Relaxed structures: Cs2SrV4O12

In Cs2SrV4O12, every Sr atom was replaced by Ca or Ba. Each began in the structure of Cs2SrV4O12, and the atoms and the lattice relaxed within its symmetry.

Cs2SrV4O12 (P4/mmm), relaxed in TPSS (VASP):
{"group": "P4/mmm", "cell": {"a": 8.01, "c": 5.675}, "sites": [["Cs", "2e", 0, 0.5, 0.5], ["O", "4l", 0, 0.2618, 0], ["O", "8r", 0.3062, 0.3062, 0.2413], ["Sr", "1d", 0.5, 0.5, 0.5], ["V", "4j", 0.2222, 0.2222, 0]]}

Cs2SrV4O12 (P4/mmm), relaxed in PBE+U (SIESTA):
{"group": "P4/mmm", "cell": {"a": 8.035, "c": 5.666}, "sites": [["Cs", "2e", 0, 0.5, 0.5], ["O", "4l", 0, 0.2636, 0], ["O", "8r", 0.3057, 0.3057, 0.2426], ["Sr", "1d", 0.5, 0.5, 0.5], ["V", "4j", 0.2225, 0.2225, 0]]}

Cs2CaV4O12 (P4/mmm), relaxed in PBEsol (VASP):
{"group": "P4/mmm", "cell": {"a": 7.757, "c": 5.504}, "sites": [["Ca", "1d", 0.5, 0.5, 0.5], ["Cs", "2e", 0, 0.5, 0.5], ["O", "4l", 0, 0.2683, 0], ["O", "8r", 0.3132, 0.3132, 0.246], ["V", "4j", 0.2274, 0.2274, 0]]}

Cs2CaV4O12 (P4/mmm), relaxed in TPSS (VASP):
{"group": "P4/mmm", "cell": {"a": 7.865, "c": 5.591}, "sites": [["Ca", "1d", 0.5, 0.5, 0.5], ["Cs", "2e", 0, 0.5, 0.5], ["O", "4l", 0, 0.2663, 0], ["O", "8r", 0.3121, 0.3121, 0.2449], ["V", "4j", 0.2266, 0.2266, 0]]}

Cs2CaV4O12 (P4/mmm), relaxed in PBE+U (SIESTA):
{"group": "P4/mmm", "cell": {"a": 7.892, "c": 5.593}, "sites": [["Ca", "1d", 0.5, 0.5, 0.5], ["Cs", "2e", 0, 0.5, 0.5], ["O", "4l", 0, 0.268, 0], ["O", "8r", 0.3116, 0.3116, 0.2458], ["V", "4j", 0.2269, 0.2269, 0]]}

Cs2BaV4O12 (P4/mmm), relaxed in PBEsol (VASP):
{"group": "P4/mmm", "cell": {"a": 8.071, "c": 5.655}, "sites": [["Ba", "1d", 0.5, 0.5, 0.5], ["Cs", "2e", 0, 0.5, 0.5], ["O", "4l", 0, 0.2584, 0], ["O", "8r", 0.3003, 0.3003, 0.2394], ["V", "4j", 0.2179, 0.2179, 0]]}

Cs2BaV4O12 (P4/mmm), relaxed in TPSS (VASP):
{"group": "P4/mmm", "cell": {"a": 8.188, "c": 5.759}, "sites": [["Ba", "1d", 0.5, 0.5, 0.5], ["Cs", "2e", 0, 0.5, 0.5], ["O", "4l", 0, 0.2565, 0], ["O", "8r", 0.2994, 0.2994, 0.2377], ["V", "4j", 0.2171, 0.2171, 0]]}

Cs2BaV4O12 (P4/mmm), relaxed in PBE+U (SIESTA):
{"group": "P4/mmm", "cell": {"a": 8.21, "c": 5.738}, "sites": [["Ba", "1d", 0.5, 0.5, 0.5], ["Cs", "2e", 0, 0.5, 0.5], ["O", "4l", 0, 0.2584, 0], ["O", "8r", 0.299, 0.299, 0.2393], ["V", "4j", 0.2174, 0.2174, 0]]}
